Relaxed structures: Fe5Si2Ge

In Fe5Si2Ge, every Si atom was replaced by Co, Ga, Sn or Pb. Each began in the structure of Fe5Si2Ge, and the atoms and the lattice relaxed within its symmetry.

Fe5Si2Ge (I4/mmm), spin-polarized, relaxed in PBEsol (GPAW):
{"group": "I4/mmm", "cell": {"a": 5.568, "c": 5.547}, "sites": [["Fe", "2a", 0, 0, 0], ["Fe", "8f", 0.25, 0.25, 0.25], ["Ge", "2b", 0, 0, 0.5], ["Si", "4c", 0, 0.5, 0]]}

Fe5Ga2Ge (I4/mmm), held on the lattice of Fe5Si2Ge, spin-polarized, relaxed in PBEsol (GPAW):
{"group": "I4/mmm", "cell": {"a": 5.568, "c": 5.547}, "sites": [["Fe", "2a", 0, 0, 0], ["Fe", "8f", 0.25, 0.25, 0.25], ["Ga", "4c", 0, 0.5, 0], ["Ge", "2b", 0, 0, 0.5]]}
